Computed properties of La6Ti3O2 (I4/mmm)

This crystal was modelled from La6Sn3O2 (I4/mmm) by replacing Sn by Ti.

The geometry is from r2SCAN (500 eV cutoff) under symmetry constraints. Values from PBEsol and the machine-learned potential MACE-MPA-0 follow a separate relaxation.

Computing times, on virtual CPUs of a shared AMD EPYC server
Method | k-points | One run
r2SCAN | 7×7×7 | 1.8 min on 1 CPU
PBEsol | 7×7×7 | 65 s on 1 CPU
r2SCAN+rVV10 | 7×7×7 | 58 s on 1 CPU
MACE-MPA-0 | n/a | under 1 s on 1 CPU
One run is the wall time to compute the 11-atom cell from scratch, at fixed geometry with those k-points, plus any analysis of its bands, orbitals and charges, which differs between methods.

The cell's proportions changed by 39% as it relaxed. The density of states is a broadened average over interpolated bands, and can be 20% or more from the value at the Fermi level itself.

The crystal is tetragonal (I4/mmm). Its primitive cell in extended XYZ format, in Å:
11
Lattice="0 -5.273 0 -5.273 0 0 2.6365 -2.6365 -10.6006" pbc="T T T"
O -2.637 -2.637 -2.377
O 0 -5.273 -8.223
Ti 0 0 0
Ti -2.637 -2.637 -7.72
Ti 0 -5.273 -2.88
La -2.637 -2.637 -4.576
La 0 -5.273 -6.025
La -2.637 -5.273 -8.653
La 0 -2.637 -1.947
La 0 -2.637 -8.653
La -2.637 -5.273 -1.947

Formation energy (eV/atom): r2SCAN gives −0.656, PBEsol gives −0.598, MACE-MPA-0 gives −0.613
Volume per atom (Å³): r2SCAN gives 26.80, PBEsol gives 24.57, MACE-MPA-0 gives 26.71
Bulk modulus (GPa): PBEsol gives 33, MACE-MPA-0 gives 39
Density of states within 0.4 eV of E_F (states/eV per atom): r2SCAN gives 1.07, PBEsol gives 1.19
Shear modulus (GPa): PBEsol gives 21, MACE-MPA-0 gives 16
Debye temperature from elasticity (K): PBEsol gives 209, MACE-MPA-0 gives 187

It has no band gap in r2SCAN, and the states at the Fermi level are mainly Ti d and La d.

At 0 K, r2SCAN finds no imaginary vibration at the zone centre, though MACE-MPA-0 finds it unstable, with imaginary vibration in a supercell of 44 atoms (down to 47i cm⁻¹).